Relaxed structures from a DFT study of C on O's site in Dy2O3 (Ia-3)

They can include metastable forms and reference structures, such as a clean host or a free molecule. Learned potentials proposed many of the starting structures, and made any amorphous part.

A periodic cell (CDy32O47, charge -2), relaxed in r2SCAN:
80
Lattice="0 0 -10.5989 0 10.5989 0 10.5989 0 0" pbc="T T T"
Dy 2.631 2.997 -10.594
Dy 7.945 7.608 -10.597
O 3.822 1.374 -9.569
O 1.49 6.676 -9.572
O 9.103 9.214 -9.571
O 6.784 3.929 -9.539
O 9.55 1.497 -9.231
O 1.028 3.813 -9.229
O 6.343 6.784 -9.224
O 4.269 9.083 -9.243
O 6.672 1.038 -9.114
O 3.929 4.253 -9.098
O 9.216 6.346 -9.093
O 1.382 9.53 -9.118
Dy 5.308 2.634 -8.293
Dy -0.001 7.949 -8.293
Dy 2.304 5.313 -7.965
Dy 3.014 10.592 -7.964
Dy 8.292 10.583 -7.957
Dy 7.613 5.288 -7.938
Dy 0.008 2.635 -7.599
Dy 5.301 7.942 -7.609
O 1.388 1.036 -6.922
O 9.232 4.257 -6.773
O 3.936 6.334 -6.806
O 6.669 9.535 -6.813
O 4.32 1.429 -6.718
O 6.358 3.791 -6.663
O 1.044 6.791 -6.67
O 9.51 9.06 -6.72
O 9.058 1.369 -6.401
O 1.514 3.963 -6.407
O 6.798 6.661 -6.353
O 3.809 9.202 -6.349
Dy 0.044 0.056 -5.289
Dy 2.641 2.337 -5.324
Dy 7.984 2.98 -5.276
Dy 0.03 5.239 -5.258
Dy 5.306 5.289 -5.298
Dy 2.643 7.596 -5.299
Dy 7.973 8.285 -5.313
Dy 5.307 10.592 -5.306
O 6.819 1.365 -4.256
O 3.849 3.941 -4.26
O 9.119 6.673 -4.269
O 1.497 9.176 -4.268
C 1.024 1.588 -3.976
O 9.468 3.888 -3.872
O 4.257 6.79 -3.93
O 6.35 9.085 -3.932
O 4.006 1.017 -3.81
O 6.662 4.262 -3.8
O 1.382 6.327 -3.798
O 9.207 9.517 -3.815
Dy 5.3 2.636 -3.006
Dy 0.008 7.967 -3.011
Dy 2.271 0.083 -2.716
Dy 2.984 5.255 -2.663
Dy 7.635 10.595 -2.661
Dy 8.276 5.325 -2.645
Dy 0.006 2.647 -2.309
Dy 5.287 7.956 -2.313
O 9.192 1.034 -1.454
O 1.377 4.299 -1.45
O 6.646 6.359 -1.483
O 3.949 9.539 -1.483
O 6.343 1.495 -1.377
O 4.263 3.788 -1.368
O 9.543 6.817 -1.371
O 1.032 9.106 -1.382
O 3.792 6.654 -1.052
O 6.807 9.225 -1.051
O 9.024 3.989 -0.992
O 1.488 1.377 -0.95
Dy 0.004 0.003 -0.012
Dy 7.952 2.305 0
Dy 5.292 5.295 -0.002
Dy 10.583 5.3 -0.002
Dy 2.641 8.303 -0.033
Dy 5.298 10.595 -0.022

A periodic cell (CDy32O47, atomic moments summing to 1.4 μB), relaxed in r2SCAN:
80
Lattice="0 0 -10.5989 0 10.5989 0 10.5989 0 0" pbc="T T T"
Dy 7.933 2.295 -10.585
Dy 10.597 5.318 -10.583
O 3.8 1.371 -9.569
O 6.791 3.928 -9.552
O 1.494 6.679 -9.557
O 9.105 9.224 -9.568
O 9.556 1.494 -9.225
O 1.038 3.805 -9.227
O 6.345 6.786 -9.231
O 4.256 9.094 -9.241
O 6.666 1.036 -9.115
O 3.926 4.254 -9.109
O 9.22 6.349 -9.096
O 1.373 9.551 -9.105
Dy 5.307 2.65 -8.307
Dy -0.001 7.942 -8.3
Dy 2.311 5.309 -7.959
Dy 3.003 10.588 -7.958
Dy 8.278 10.588 -7.966
Dy 7.613 5.288 -7.946
Dy 0.01 2.636 -7.602
Dy 5.3 7.94 -7.617
O 1.395 1.043 -6.801
O 9.237 4.241 -6.783
O 3.932 6.338 -6.796
O 6.67 9.536 -6.805
O 4.315 1.456 -6.712
O 6.352 3.79 -6.669
O 1.044 6.798 -6.671
O 9.52 9.066 -6.698
O 9.096 1.346 -6.371
O 1.519 3.942 -6.374
O 6.798 6.661 -6.357
O 3.808 9.214 -6.353
Dy 2.759 2.379 -5.385
Dy 10.57 10.523 -5.362
Dy 7.968 2.972 -5.29
Dy 0.018 5.279 -5.285
Dy 5.32 5.303 -5.299
Dy 2.657 7.602 -5.303
Dy 7.938 8.269 -5.301
Dy 5.31 10.583 -5.304
O 6.804 1.362 -4.253
O 3.841 3.944 -4.262
O 9.11 6.659 -4.262
O 1.505 9.24 -4.263
C 0.959 1.618 -3.989
O 9.543 3.82 -3.898
O 4.258 6.793 -3.929
O 6.345 9.088 -3.929
O 3.943 1.046 -3.828
O 6.684 4.249 -3.805
O 1.379 6.349 -3.804
O 9.215 9.515 -3.822
Dy 5.309 2.643 -2.995
Dy 0.003 7.95 -2.994
Dy 2.325 0.005 -2.653
Dy 2.987 5.288 -2.653
Dy 8.283 5.316 -2.654
Dy 7.624 10.593 -2.657
Dy 5.296 7.946 -2.313
Dy 10.536 2.701 -2.22
O 1.367 4.295 -1.459
O 6.664 6.348 -1.5
O 3.916 9.559 -1.511
O 9.192 1.042 -1.45
O 6.338 1.491 -1.376
O 4.253 3.8 -1.378
O 9.549 6.805 -1.372
O 1.05 9.105 -1.379
O 1.487 1.385 -1.068
O 3.799 6.67 -1.05
O 6.789 9.225 -1.051
O 9.07 3.951 -1.016
Dy 5.296 0 -0.013
Dy 2.646 2.999 -0.003
Dy 5.298 5.299 -0.005
Dy 7.943 7.609 -0.002
Dy 2.645 8.29 -0.008
Dy 10.597 10.596 -0.006

A periodic cell (CDy32O47, charge +2, atomic moments summing to 1.3 μB), relaxed in r2SCAN:
80
Lattice="0 0 -10.5989 0 10.5989 0 10.5989 0 0" pbc="T T T"
Dy 7.911 2.294 -10.583
Dy 2.684 3.007 -10.585
Dy 0.007 5.343 -10.565
Dy 5.296 5.303 -10.588
Dy 7.939 7.631 -10.57
Dy 2.658 8.268 -10.57
Dy 5.304 10.594 -10.587
Dy 10.59 10.555 -10.567
O 3.797 1.371 -9.563
O 6.801 3.931 -9.557
O 9.111 9.219 -9.551
O 1.485 6.683 -9.549
O 9.56 1.498 -9.243
O 1.038 3.801 -9.24
O 6.345 6.792 -9.221
O 4.256 9.1 -9.223
O 6.662 1.044 -9.117
O 3.932 4.258 -9.116
O 9.228 6.348 -9.081
O 1.372 9.552 -9.087
Dy 5.297 2.65 -8.314
Dy 10.597 7.955 -8.292
Dy 2.343 5.325 -7.978
Dy 2.992 10.595 -7.95
Dy 8.249 10.578 -7.975
Dy 7.614 5.302 -7.947
Dy 0.001 2.644 -7.603
Dy 5.299 7.949 -7.607
O 1.385 1.042 -6.759
O 3.934 6.354 -6.77
O 6.657 9.549 -6.771
O 4.272 1.51 -6.686
O 6.325 3.79 -6.681
O 9.222 4.242 -6.741
O 1.058 6.829 -6.668
O 9.527 9.081 -6.673
O 9.042 1.334 -6.418
O 1.539 3.983 -6.413
O 6.801 6.665 -6.348
O 3.797 9.233 -6.346
Dy 2.723 2.398 -5.399
Dy 7.865 2.921 -5.395
Dy 0.064 5.379 -5.388
Dy 10.529 10.536 -5.389
Dy 5.319 5.326 -5.293
Dy 2.672 7.64 -5.288
Dy 7.922 8.266 -5.29
Dy 5.272 10.581 -5.296
C 0.265 2.333 -4.379
O 6.751 1.354 -4.262
O 3.843 3.952 -4.265
O 9.105 6.577 -4.241
O 1.489 9.331 -4.24
O 9.986 3.319 -4.136
O 4.261 6.807 -3.92
O 6.331 9.097 -3.921
O 3.795 1.103 -3.825
O 6.791 4.205 -3.822
O 1.372 6.365 -3.819
O 9.221 9.527 -3.818
Dy 5.297 2.652 -2.995
Dy 10.596 7.951 -2.977
Dy 2.994 5.312 -2.647
Dy 8.221 5.377 -2.578
Dy 2.384 10.515 -2.573
Dy 7.604 10.587 -2.65
Dy 5.301 7.947 -2.3
Dy 10.591 2.654 -2.003
O 1.381 4.286 -1.451
O 6.671 6.352 -1.496
O 3.933 9.542 -1.494
O 9.212 1.017 -1.448
O 6.33 1.484 -1.383
O 4.263 3.816 -1.382
O 9.532 6.821 -1.355
O 1.063 9.076 -1.357
O 1.512 1.357 -1.097
O 9.079 3.946 -1.084
O 3.81 6.672 -1.039
O 6.79 9.227 -1.041

A periodic cell (CDy32O47, charge +4), relaxed in r2SCAN:
80
Lattice="0 0 -10.5989 0 10.5989 0 10.5989 0 0" pbc="T T T"
Dy 0.022 5.317 -10.551
Dy 2.687 8.256 -10.579
Dy 5.293 0 -10.549
Dy 7.893 2.379 -10.548
Dy 0.115 10.571 -10.506
O 3.79 1.375 -9.573
O 6.832 3.939 -9.576
O 1.496 6.688 -9.554
O 9.148 9.257 -9.578
O 9.562 1.514 -9.327
O 1.073 3.797 -9.241
O 6.363 6.8 -9.241
O 4.247 9.121 -9.227
O 6.682 1.075 -9.119
O 3.943 4.264 -9.124
O 9.237 6.353 -9.1
O 1.376 9.589 -9.063
Dy 5.323 2.69 -8.323
Dy 0.006 7.92 -8.3
Dy 3.02 0.001 -7.965
Dy 8.268 0.01 -7.994
Dy 2.338 5.323 -7.968
Dy 7.623 5.304 -7.964
Dy 5.287 7.937 -7.652
Dy 0.007 2.693 -7.631
O 9.235 4.248 -6.806
O 3.946 6.351 -6.797
O 6.658 9.555 -6.825
O 1.432 1.105 -6.693
O 4.321 1.513 -6.729
O 6.361 3.808 -6.685
O 1.068 6.829 -6.681
O 9.538 9.074 -6.643
O 9.152 1.33 -6.372
O 1.497 3.956 -6.366
O 6.821 6.683 -6.376
O 3.795 9.242 -6.364
Dy 2.861 2.437 -5.485
Dy 0.074 10.5 -5.534
Dy 0.012 5.344 -5.356
Dy 7.873 8.223 -5.389
Dy 5.281 10.583 -5.36
Dy 7.958 2.971 -5.328
Dy 5.34 5.327 -5.313
Dy 2.684 7.617 -5.319
O 6.715 1.369 -4.275
O 3.858 3.973 -4.283
O 9.136 6.793 -4.219
O 1.472 9.276 -4.248
O 9.653 3.796 -3.973
O 6.379 9.091 -3.956
O 3.754 1.133 -3.884
O 4.286 6.819 -3.94
O 6.724 4.246 -3.826
O 1.405 6.336 -3.81
O 9.396 9.906 -3.518
C 9.95 0.403 -3.043
Dy 5.288 2.709 -3.016
Dy 0.117 7.832 -2.933
Dy 3.048 5.331 -2.661
Dy 8.302 5.324 -2.672
Dy 2.4 10.511 -2.595
Dy 7.292 10.58 -2.643
Dy 0.063 2.873 -2.283
Dy 5.315 7.893 -2.299
O 9.396 0.814 -1.932
O 1.41 4.336 -1.494
O 6.713 6.333 -1.506
O 3.967 9.557 -1.509
O 6.382 1.511 -1.376
O 4.277 3.822 -1.389
O 9.585 6.76 -1.367
O 1.081 9.094 -1.339
O 1.48 1.41 -1.203
O 9.164 3.837 -1.1
O 3.836 6.688 -1.047
O 6.762 9.218 -1.025
Dy 2.686 3.005 -0.017
Dy 5.314 5.319 -0.006
Dy 7.968 7.611 0

A periodic cell (CDy32O47, charge -1, atomic moments summing to 0.7 μB), relaxed in r2SCAN:
80
Lattice="0 0 -10.5989 0 10.5989 0 10.5989 0 0" pbc="T T T"
Dy 7.937 2.303 -10.592
Dy 2.64 3.001 -10.595
Dy 10.585 5.317 -10.588
O 3.81 1.373 -9.567
O 1.493 6.68 -9.56
O 9.101 9.222 -9.565
O 6.782 3.929 -9.544
O 9.547 1.497 -9.227
O 1.032 3.814 -9.227
O 6.342 6.786 -9.23
O 4.26 9.089 -9.248
O 6.667 1.034 -9.114
O 3.925 4.254 -9.102
O 9.216 6.354 -9.092
O 1.376 9.54 -9.115
Dy 5.306 2.642 -8.299
Dy 10.597 7.948 -8.293
Dy 2.304 5.308 -7.958
Dy 3.006 10.59 -7.965
Dy 8.291 10.588 -7.955
Dy 7.612 5.291 -7.944
Dy 0.005 2.64 -7.612
Dy 5.301 7.943 -7.615
O 1.387 1.05 -6.877
O 9.231 4.249 -6.782
O 3.935 6.334 -6.804
O 6.673 9.537 -6.809
O 4.316 1.441 -6.711
O 6.356 3.79 -6.667
O 1.043 6.788 -6.67
O 9.524 9.066 -6.703
O 9.097 1.36 -6.37
O 1.508 3.94 -6.382
O 6.798 6.663 -6.357
O 3.806 9.207 -6.353
Dy 2.704 2.343 -5.355
Dy 7.976 2.978 -5.284
Dy 0.021 5.257 -5.272
Dy 5.315 5.295 -5.299
Dy 2.651 7.592 -5.3
Dy 7.961 8.276 -5.309
Dy 0.033 10.586 -5.321
Dy 5.309 10.584 -5.303
O 6.814 1.363 -4.258
O 3.852 3.937 -4.267
O 9.114 6.663 -4.265
O 1.496 9.183 -4.268
C 1.025 1.597 -3.956
O 9.512 3.838 -3.887
O 4.257 6.786 -3.93
O 6.351 9.086 -3.932
O 3.984 1.033 -3.815
O 6.676 4.255 -3.804
O 1.38 6.326 -3.802
O 9.217 9.518 -3.82
Dy 5.309 2.641 -2.999
Dy 0.007 7.953 -3.004
Dy 2.287 0.057 -2.708
Dy 2.985 5.262 -2.663
Dy 7.632 10.595 -2.662
Dy 8.279 5.315 -2.648
Dy 5.284 7.954 -2.318
Dy 10.577 2.684 -2.234
O 6.652 6.357 -1.495
O 3.916 9.559 -1.514
O 9.19 1.039 -1.448
O 6.341 1.491 -1.377
O 4.258 3.792 -1.372
O 1.374 4.305 -1.441
O 9.545 6.815 -1.371
O 1.036 9.111 -1.385
O 3.792 6.662 -1.056
O 6.792 9.226 -1.054
O 1.483 1.386 -1.007
O 9.036 3.982 -0.996
Dy 0 -0.001 -0.01
Dy 5.292 0 -0.024
Dy 5.293 5.299 -0.005
Dy 7.941 7.61 -0.002
Dy 2.639 8.299 -0.028

A periodic cell (CDy32O47, charge +1, atomic moments summing to 0.6 μB), relaxed in r2SCAN:
80
Lattice="0 0 -10.5989 0 10.5989 0 10.5989 0 0" pbc="T T T"
Dy 7.937 2.293 -10.581
Dy 2.681 2.999 -10.581
Dy 0.008 5.316 -10.558
Dy 7.961 7.602 -10.592
Dy 2.664 8.261 -10.571
Dy 0.005 10.565 -10.574
Dy 5.296 10.595 -10.591
O 1.485 6.685 -9.551
O 9.138 9.193 -9.586
O 3.798 1.367 -9.545
O 6.81 3.921 -9.542
O 9.573 1.485 -9.246
O 1.049 3.791 -9.222
O 6.356 6.787 -9.229
O 4.256 9.1 -9.222
O 6.648 1.041 -9.127
O 3.954 4.254 -9.12
O 9.234 6.349 -9.079
O 1.383 9.548 -9.088
Dy 5.306 2.647 -8.289
Dy 0.005 7.958 -8.274
Dy 2.361 5.327 -7.988
Dy 8.227 10.541 -8.018
Dy 7.62 5.295 -7.94
Dy 2.987 10.595 -7.935
Dy 5.3 7.941 -7.61
Dy 10.594 2.63 -7.547
O 9.242 4.257 -6.756
O 3.94 6.357 -6.773
O 6.649 9.534 -6.782
O 1.375 1.014 -6.737
O 4.237 1.529 -6.661
O 6.356 3.784 -6.666
O 1.066 6.816 -6.664
O 9.535 9.112 -6.662
O 8.923 1.299 -6.516
O 1.6 3.997 -6.436
O 6.803 6.662 -6.348
O 3.807 9.235 -6.345
Dy 7.945 2.914 -5.365
Dy 0.09 5.326 -5.363
Dy 10.46 0.066 -5.341
Dy 2.647 2.387 -5.345
Dy 5.324 5.305 -5.294
Dy 2.666 7.644 -5.293
Dy 7.934 8.273 -5.297
Dy 5.284 10.595 -5.302
C 0.047 2.482 -4.497
O 6.77 1.354 -4.252
O 3.831 3.942 -4.259
O 9.126 6.599 -4.263
O 1.47 9.339 -4.25
O 9.79 3.537 -3.989
O 4.262 6.801 -3.921
O 6.331 9.101 -3.923
O 3.825 1.081 -3.818
O 6.755 4.215 -3.815
O 1.389 6.372 -3.811
O 9.201 9.532 -3.807
Dy 5.301 2.649 -3.001
Dy 10.597 7.958 -2.998
Dy 2.999 5.303 -2.643
Dy 8.274 5.327 -2.615
Dy 2.389 10.505 -2.583
Dy 7.601 10.59 -2.638
Dy 5.321 7.93 -2.304
Dy 0.016 2.647 -2.08
O 9.222 1.013 -1.454
O 6.703 6.327 -1.518
O 3.94 9.524 -1.498
O 6.333 1.487 -1.377
O 4.27 3.807 -1.379
O 1.394 4.284 -1.441
O 9.556 6.799 -1.373
O 1.075 9.065 -1.361
O 1.54 1.343 -1.103
O 9.081 3.944 -1.053
O 3.829 6.662 -1.035
O 6.793 9.215 -1.032
Dy 5.324 5.286 -0.001

A periodic cell (CDy32O47, charge +3, atomic moments summing to 0.6 μB), relaxed in r2SCAN:
80
Lattice="0 0 -10.5989 0 10.5989 0 10.5989 0 0" pbc="T T T"
Dy 5.285 0.012 -10.581
Dy 7.91 2.364 -10.564
Dy 0.024 5.32 -10.571
Dy 2.699 8.255 -10.572
Dy 0.091 10.566 -10.558
O 3.8 1.387 -9.563
O 6.841 3.934 -9.582
O 1.499 6.682 -9.553
O 9.137 9.248 -9.575
O 9.569 1.504 -9.324
O 1.07 3.805 -9.24
O 6.362 6.802 -9.245
O 4.264 9.14 -9.223
O 6.683 1.072 -9.129
O 3.951 4.269 -9.122
O 9.237 6.353 -9.112
O 1.375 9.591 -9.069
Dy 5.328 2.687 -8.325
Dy 0.009 7.929 -8.305
Dy 3.009 0.008 -7.966
Dy 8.269 0.009 -7.995
Dy 2.337 5.322 -7.969
Dy 7.626 5.31 -7.967
Dy 0.005 2.685 -7.633
Dy 5.296 7.951 -7.648
O 9.234 4.249 -6.811
O 3.955 6.353 -6.808
O 6.658 9.566 -6.812
O 1.416 1.102 -6.671
O 4.318 1.521 -6.721
O 6.363 3.82 -6.687
O 1.065 6.821 -6.689
O 9.536 9.081 -6.646
O 9.133 1.346 -6.389
O 1.496 3.956 -6.367
O 6.832 6.699 -6.372
O 3.798 9.242 -6.373
Dy 2.849 2.43 -5.477
Dy 0.028 10.52 -5.469
Dy 0.008 5.346 -5.35
Dy 7.891 8.249 -5.364
Dy 7.957 2.973 -5.325
Dy 5.342 5.337 -5.312
Dy 2.676 7.615 -5.325
Dy 5.268 10.581 -5.34
O 6.705 1.378 -4.285
O 3.853 3.98 -4.286
O 1.494 9.245 -4.282
O 9.128 6.771 -4.232
O 9.637 3.804 -3.968
O 3.732 1.128 -3.871
O 4.283 6.824 -3.942
O 6.38 9.107 -3.95
O 6.712 4.249 -3.824
O 1.394 6.345 -3.817
O 9.395 9.85 -3.541
C 10.141 0.299 -2.953
Dy 5.28 2.698 -3.018
Dy 0.088 7.881 -2.946
Dy 7.386 0.007 -2.662
Dy 3.033 5.337 -2.663
Dy 8.302 5.326 -2.674
Dy 2.313 10.508 -2.599
Dy 0.021 2.814 -2.286
Dy 5.312 7.922 -2.304
O 9.404 0.829 -1.881
O 1.398 4.31 -1.511
O 6.705 6.343 -1.512
O 3.944 9.562 -1.512
O 6.388 1.521 -1.388
O 4.273 3.823 -1.394
O 9.574 6.766 -1.376
O 1.108 9.021 -1.306
O 1.501 1.413 -1.141
O 9.153 3.851 -1.097
O 3.84 6.683 -1.048
O 6.769 9.236 -1.04
Dy 2.678 3.008 -0.018
Dy 5.317 5.315 -0.015
Dy 7.965 7.618 -0.013

A periodic cell (CDy64O95, charge -2), relaxed in r2SCAN:
160
Lattice="-10.5989 -10.5989 0 -10.5989 0 -10.5989 0 -10.5989 -10.5989" pbc="T T T"
O -12.078 -11.963 -20.182
O -14.861 -14.391 -19.818
O -17.278 -16.943 -19.701
Dy -13.596 -15.889 -18.547
Dy -12.902 -10.603 -18.549
Dy -15.902 -13.236 -18.202
Dy -10.586 -7.956 -18.197
O -9.215 -9.56 -17.525
O -17.267 -14.843 -17.396
O -14.543 -11.629 -17.396
O -16.88 -19.766 -17.313
O -14.851 -17.393 -17.27
O -11.694 -12.134 -17.315
O -19.676 -17.229 -17.009
O -14.402 -14.518 -16.951
O -12.141 -9.22 -17.001
Dy -13.244 -18.2 -15.899
Dy -15.891 -15.893 -15.894
Dy -10.595 -15.889 -15.899
Dy -18.549 -13.596 -15.896
Dy -13.235 -12.895 -15.907
Dy -15.891 -10.595 -15.89
Dy -10.55 -10.53 -15.879
Dy -7.956 -8.256 -15.916
Dy -10.563 -5.367 -15.847
O -14.367 -19.827 -14.859
O -17.336 -17.251 -14.852
O -12.095 -14.535 -14.864
O -9.104 -12.016 -14.857
O -14.404 -9.222 -14.839
C -9.57 -8.999 -14.57
O -11.63 -17.396 -14.529
O -16.939 -14.4 -14.525
O -14.868 -12.092 -14.528
O -11.74 -6.699 -14.46
O -14.502 -16.937 -14.41
O -9.228 -14.871 -14.401
O -19.808 -14.849 -14.389
O -11.998 -11.679 -14.407
O -6.581 -9.583 -14.396
Dy -15.893 -18.555 -13.602
Dy -10.591 -13.218 -13.602
Dy -18.208 -15.942 -13.252
Dy -12.895 -15.893 -13.252
Dy -13.564 -10.595 -13.252
Dy -8.33 -10.502 -13.312
Dy -2.985 -10.598 -13.249
Dy -12.926 -5.269 -13.232
Dy -10.593 -18.547 -12.907
Dy -15.892 -13.257 -12.911
Dy -5.316 -13.223 -12.901
Dy -10.591 -7.943 -12.903
O -11.958 -20.154 -12.1
O -9.224 -16.944 -12.099
O -14.52 -14.862 -12.095
O -17.262 -11.651 -12.102
O -6.658 -11.641 -12.068
O -11.645 -14.401 -11.974
O -20.137 -12.093 -11.978
O -9.58 -12.086 -11.966
O -12.014 -9.554 -12.04
O -14.868 -9.099 -11.964
O -4.236 -9.098 -11.973
O -6.33 -6.813 -11.961
O -9.218 -6.29 -12.035
O -11.647 -3.773 -11.961
O -12.089 -17.271 -11.649
O -17.381 -14.543 -11.647
O -6.816 -14.519 -11.638
O -14.392 -11.977 -11.648
O -3.8 -11.957 -11.636
O -12.168 -6.602 -11.579
O -9.117 -9.217 -11.533
Dy -7.949 -18.203 -10.594
Dy -10.593 -15.89 -10.604
Dy -5.308 -15.884 -10.591
Dy -13.241 -13.594 -10.596
Dy -18.541 -12.922 -10.604
Dy -7.96 -12.87 -10.62
Dy -21.18 -10.598 -10.592
Dy -15.886 -10.604 -10.604
Dy -10.605 -10.586 -10.608
Dy -5.311 -10.585 -10.609
Dy -13.251 -8.28 -10.593
Dy -2.639 -8.295 -10.598
Dy -7.963 -7.597 -10.59
Dy -10.613 -5.297 -10.59
Dy -5.292 -5.31 -10.598
Dy -13.253 -2.977 -10.593
O -9.112 -14.507 -9.568
O -17.387 -9.231 -9.578
O -12.107 -11.981 -9.532
O -6.781 -9.212 -9.533
O -14.425 -6.66 -9.539
O -3.787 -6.675 -9.544
O -9.093 -3.931 -9.549
O -9.562 -17.386 -9.245
O -14.839 -14.417 -9.223
O -16.922 -12.12 -9.243
O -6.346 -12.081 -9.218
O -11.655 -9.093 -9.205
O -1.033 -9.099 -9.244
O -9.558 -6.784 -9.202
O -11.966 -14.863 -9.1
O -9.229 -11.641 -9.087
O -14.527 -9.558 -9.101
O -3.921 -9.55 -9.108
O -6.656 -6.338 -9.088
O -11.98 -4.233 -9.088
O -9.206 -1.065 -9.126
Dy -10.594 -13.25 -8.284
Dy -15.902 -7.955 -8.291
Dy -5.283 -7.95 -8.282
Dy -10.598 -2.638 -8.289
Dy -8.292 -15.878 -7.961
Dy -18.183 -10.604 -7.952
Dy -7.604 -10.593 -7.95
Dy -12.905 -10.598 -7.946
Dy -8.288 -5.296 -7.945
Dy -2.974 -5.312 -7.929
Dy -10.598 -7.947 -7.603
Dy -5.289 -2.661 -7.605
O -14.507 -11.669 -6.804
O -9.222 -9.548 -6.791
O -11.97 -6.34 -6.8
O -1.361 -6.337 -6.759
O -6.66 -4.267 -6.795
O -9.557 -14.397 -6.658
O -11.631 -12.086 -6.665
O -6.341 -9.094 -6.662
O -4.237 -6.802 -6.654
O -9.546 -3.804 -6.673
O -6.801 -11.963 -6.336
O -12.087 -9.225 -6.335
O -9.098 -6.67 -6.336
O -3.793 -3.937 -6.336
O -6.78 -1.396 -6.348
Dy -13.232 -12.913 -5.296
Dy -15.893 -10.6 -5.303
Dy -10.594 -10.598 -5.298
Dy -7.946 -8.288 -5.295
Dy -2.61 -7.616 -5.266
Dy -5.292 -5.306 -5.292
Dy -7.949 -2.989 -5.293
O -9.095 -11.968 -4.256
O -6.801 -6.671 -4.251
O -1.473 -3.906 -4.251
O -9.549 -9.103 -3.925
O -6.342 -3.804 -3.922
O -4.229 -1.51 -3.923
O -11.957 -11.635 -3.801
O -6.673 -9.55 -3.799
O -3.958 -6.332 -3.781
Dy -10.592 -13.253 -2.993
Dy -5.298 -7.946 -2.982
Dy -8.284 -10.602 -2.648
Dy -7.606 -5.292 -2.648
O -3.957 -4.221 -1.475
O -6.345 -6.786 -1.367
O -9.092 -9.223 -1.052
